Relaxed structures: Pd3Li3Al2

In Pd3Li3Al2, one Pd atom in 12 (site 1 of 2) was replaced by Fe, Co or Ag. All runs used one cell of 32 atoms, in which the atoms and the lattice relaxed.

Pd3Li3Al2 (Pmm2), relaxed in PBE:
{"group": "Pmm2", "cell": {"a": 4.263, "b": 5.628, "c": 4.792}, "sites": [["Al", "1a", 0, 0, 0.3329], ["Al", "1d", 0.5, 0.5, 0.677], ["Li", "1b", 0, 0.5, 0.3064], ["Li", "2g", 0, 0.2379, 0.8369], ["Pd", "1c", 0.5, 0, 0.6667], ["Pd", "2h", 0.5, 0.2544, 0.1715]]}

Fe substituting for Pd (site 1 of 2) in Pd3Li3Al2 (Pmm2), 1 in 12, spin-polarized, relaxed in PBE:
{"group": "Imm2", "cell": {"a": 8.598, "b": 11.374, "c": 9.368}, "sites": [["Al", "4c", 0.2411, 0, 0.9155], ["Al", "4c", 0.2485, 0, 0.4111], ["Al", "4d", 0, 0.2439, 0.5922], ["Al", "4d", 0, 0.2547, 0.0907], ["Fe", "2b", 0, 0.5, 0.586], ["Li", "8e", 0.247, 0.3824, 0.1686], ["Li", "8e", 0.2472, 0.1219, 0.1594], ["Li", "8e", 0.2491, 0.2524, 0.8998], ["Pd", "2a", 0, 0, 0.091], ["Pd", "2a", 0, 0, 0.587], ["Pd", "2b", 0, 0.5, 0.0852], ["Pd", "4d", 0, 0.1304, 0.8424], ["Pd", "4d", 0, 0.1305, 0.3379], ["Pd", "4d", 0, 0.3766, 0.3547], ["Pd", "4d", 0, 0.3769, 0.825]]}

Co substituting for Pd (site 1 of 2) in Pd3Li3Al2 (Pmm2), 1 in 12, spin-polarized, relaxed in PBE:
{"group": "Imm2", "cell": {"a": 8.541, "b": 11.189, "c": 9.527}, "sites": [["Al", "4c", 0.2495, 0, 0.416], ["Al", "4c", 0.2499, 0, 0.922], ["Al", "4d", 0, 0.2517, 0.0879], ["Al", "4d", 0, 0.252, 0.5879], ["Co", "2b", 0, 0.5, 0.5799], ["Li", "8e", 0.2482, 0.2517, 0.9027], ["Li", "8e", 0.249, 0.1187, 0.1661], ["Li", "8e", 0.2495, 0.3815, 0.1714], ["Pd", "2a", 0, 0, 0.0853], ["Pd", "2a", 0, 0, 0.5835], ["Pd", "2b", 0, 0.5, 0.0815], ["Pd", "4d", 0, 0.1282, 0.837], ["Pd", "4d", 0, 0.1291, 0.3359], ["Pd", "4d", 0, 0.3756, 0.3438], ["Pd", "4d", 0, 0.3768, 0.8239]]}

Ag substituting for Pd (site 1 of 2) in Pd3Li3Al2 (Pmm2), 1 in 12, relaxed in PBE:
{"group": "Imm2", "cell": {"a": 8.591, "b": 11.371, "c": 9.503}, "sites": [["Ag", "2a", 0, 0, 0.4076], ["Al", "4c", 0.2417, 0.5, 0.0906], ["Al", "4c", 0.2498, 0.5, 0.586], ["Al", "4d", 0, 0.2497, 0.9094], ["Al", "4d", 0, 0.2585, 0.4101], ["Li", "8e", 0.2468, 0.1188, 0.834], ["Li", "8e", 0.2495, 0.25, 0.5985], ["Li", "8e", 0.2495, 0.3787, 0.8351], ["Pd", "2a", 0, 0, 0.9112], ["Pd", "2b", 0, 0.5, 0.4164], ["Pd", "2b", 0, 0.5, 0.9156], ["Pd", "4d", 0, 0.1261, 0.6557], ["Pd", "4d", 0, 0.1281, 0.1586], ["Pd", "4d", 0, 0.3716, 0.1641], ["Pd", "4d", 0, 0.3721, 0.6649]]}
